Relaxed structures: SrCd2YTe4

The Cd and Y atoms of SrCd2YTe4 were arranged in different patterns on the sites that they share. All patterns used one cell of 16 atoms with 6 of these sites, and the atoms and the lattice relaxed.

SrCd2YTe4 (Cmmm), relaxed in r2SCAN:
{"group": "Cmmm", "cell": {"a": 8.953, "b": 12.844, "c": 4.434}, "sites": [["Cd", "4f", 0.25, 0.25, 0.5], ["Sr", "2a", 0, 0, 0], ["Te", "4h", 0.2362, 0.5, 0.5], ["Te", "4i", 0, 0.2577, 0], ["Y", "2b", 0, 0.5, 0]]}

SrCd2YTe4 (Cmmm), relaxed in PBEsol:
{"group": "Cmmm", "cell": {"a": 8.82, "b": 12.663, "c": 4.366}, "sites": [["Cd", "4f", 0.25, 0.25, 0.5], ["Sr", "2a", 0, 0, 0], ["Te", "4h", 0.2367, 0.5, 0.5], ["Te", "4i", 0, 0.2575, 0], ["Y", "2b", 0, 0.5, 0]]}

SrCd2YTe4 (Imma), Imma order with 62% unlike pairs, relaxed in PBEsol:
{"group": "Imma", "cell": {"a": 8.791, "b": 12.378, "c": 8.821}, "sites": [["Cd", "4b", 0, 0, 0.5], ["Cd", "4c", 0.25, 0.25, 0.25], ["Sr", "4d", 0.25, 0.25, 0.75], ["Te", "4e", 0, 0.25, 0.013], ["Te", "4e", 0, 0.25, 0.4761], ["Te", "8g", 0.25, 0.0089, 0.25], ["Y", "4a", 0, 0, 0]]}

SrCd2YTe4 (Imma), Imma order with 46% unlike pairs, relaxed in r2SCAN:
{"group": "Imma", "cell": {"a": 8.81, "b": 9.131, "c": 12.794}, "sites": [["Cd", "4b", 0, 0, 0.5], ["Cd", "4d", 0.25, 0.25, 0.75], ["Sr", "4a", 0, 0, 0], ["Te", "8h", 0, 0.0079, 0.2583], ["Te", "8i", 0.2308, 0.25, 0.4938], ["Y", "4c", 0.25, 0.25, 0.25]]}

SrCd2YTe4 (Imma), Imma order with 46% unlike pairs, relaxed in PBEsol:
{"group": "Imma", "cell": {"a": 8.634, "b": 9.036, "c": 12.577}, "sites": [["Cd", "4b", 0, 0, 0.5], ["Cd", "4d", 0.25, 0.25, 0.75], ["Sr", "4a", 0, 0, 0], ["Te", "8h", 0, 0.0051, 0.2592], ["Te", "8i", 0.2298, 0.25, 0.4951], ["Y", "4c", 0.25, 0.25, 0.25]]}
